Relaxed structures: Cu2CdGeSe4

Biaxial strain was applied to Cu2CdGeSe4 in the (110) plane. Positive strain is tensile. The atoms and the rest of the lattice relaxed, so that the only stress is the imposed one.

Cu2CdGeSe4 (I-42m), -1.5% biaxial strain in the (110) plane, relaxed in r2SCAN (VASP):
{"group": "Fmm2", "cell": {"a": 8.047, "b": 8.275, "c": 10.918}, "sites": [["Cd", "4a", 0, 0, 0.9977], ["Cu", "8b", 0.25, 0.25, 0.248], ["Ge", "4a", 0, 0, 0.4999], ["Se", "8c", 0, 0.2297, 0.3658], ["Se", "8d", 0.2312, 0, 0.6374]]}

Cu2CdGeSe4 (I-42m), -1.5% biaxial strain in the (110) plane, relaxed in PBEsol (GPAW):
{"group": "Fmm2", "cell": {"a": 7.986, "b": 8.218, "c": 10.892}, "sites": [["Cd", "4a", 0, 0, 0.998], ["Cu", "8b", 0.25, 0.25, 0.2478], ["Ge", "4a", 0, 0, 0.4997], ["Se", "8c", 0, 0.2326, 0.3648], ["Se", "8d", 0.2337, 0, 0.6385]]}

Cu2CdGeSe4 (I-42m), -0.75% biaxial strain in the (110) plane, relaxed in r2SCAN (VASP):
{"group": "Fmm2", "cell": {"a": 8.108, "b": 8.222, "c": 11.001}, "sites": [["Cd", "4a", 0, 0, 0.9988], ["Cu", "8b", 0.25, 0.25, 0.2491], ["Ge", "4a", 0, 0, 0.5], ["Se", "8c", 0, 0.23, 0.3652], ["Se", "8d", 0.2308, 0, 0.6364]]}

Cu2CdGeSe4 (I-42m), -0.75% biaxial strain in the (110) plane, relaxed in PBEsol (GPAW):
{"group": "Fmm2", "cell": {"a": 8.047, "b": 8.163, "c": 10.975}, "sites": [["Cd", "4a", 0, 0, 0.999], ["Cu", "8b", 0.25, 0.25, 0.2489], ["Ge", "4a", 0, 0, 0.4999], ["Se", "8c", 0, 0.2328, 0.3642], ["Se", "8d", 0.2334, 0, 0.6375]]}

Cu2CdGeSe4 (I-42m), +0.75% biaxial strain in the (110) plane, relaxed in r2SCAN (VASP):
{"group": "Fmm2", "cell": {"a": 8.121, "b": 8.231, "c": 11.168}, "sites": [["Cd", "4a", 0, 0, 0.9989], ["Cu", "8b", 0.25, 0.25, 0.2492], ["Ge", "4a", 0, 0, 0.5], ["Se", "8c", 0, 0.23, 0.3656], ["Se", "8d", 0.2308, 0, 0.6358]]}

Cu2CdGeSe4 (I-42m), +0.75% biaxial strain in the (110) plane, relaxed in PBEsol (GPAW):
{"group": "Fmm2", "cell": {"a": 8.056, "b": 8.168, "c": 11.141}, "sites": [["Cd", "4a", 0, 0, 0.999], ["Cu", "8b", 0.25, 0.25, 0.249], ["Ge", "4a", 0, 0, 0.4999], ["Se", "8c", 0, 0.2328, 0.3645], ["Se", "8d", 0.2334, 0, 0.637]]}

Cu2CdGeSe4 (I-42m), +1.5% biaxial strain in the (110) plane, relaxed in r2SCAN (VASP):
{"group": "Fmm2", "cell": {"a": 8.073, "b": 8.292, "c": 11.251}, "sites": [["Cd", "4a", 0, 0, 0.9979], ["Cu", "8b", 0.25, 0.25, 0.2483], ["Ge", "4a", 0, 0, 0.5], ["Se", "8c", 0, 0.2296, 0.3665], ["Se", "8d", 0.2312, 0, 0.6362]]}

Cu2CdGeSe4 (I-42m), +1.5% biaxial strain in the (110) plane, relaxed in PBEsol (GPAW):
{"group": "Fmm2", "cell": {"a": 8.006, "b": 8.229, "c": 11.224}, "sites": [["Cd", "4a", 0, 0, 0.9981], ["Cu", "8b", 0.25, 0.25, 0.2481], ["Ge", "4a", 0, 0, 0.4999], ["Se", "8c", 0, 0.2324, 0.3654], ["Se", "8d", 0.2337, 0, 0.6375]]}

Cu2CdGeSe4 (I-42m), +1.5% biaxial strain in the (110) plane, other dimensions held, relaxed in r2SCAN (VASP):
{"group": "Fmm2", "cell": {"a": 8.169, "b": 8.292, "c": 11.251}, "sites": [["Cd", "4a", 0, 0, 0.9989], ["Cu", "8b", 0.25, 0.25, 0.2491], ["Ge", "4a", 0, 0, 0.4999], ["Se", "8c", 0, 0.2298, 0.3659], ["Se", "8d", 0.2306, 0, 0.6356]]}

Cu2CdGeSe4 (I-42m), +1.5% biaxial strain in the (110) plane, other dimensions held, relaxed in PBEsol (GPAW):
{"group": "Fmm2", "cell": {"a": 8.108, "b": 8.229, "c": 11.224}, "sites": [["Cd", "4a", 0, 0, 0.9991], ["Cu", "8b", 0.25, 0.25, 0.249], ["Ge", "4a", 0, 0, 0.4999], ["Se", "8c", 0, 0.2326, 0.3647], ["Se", "8d", 0.2332, 0, 0.6368]]}
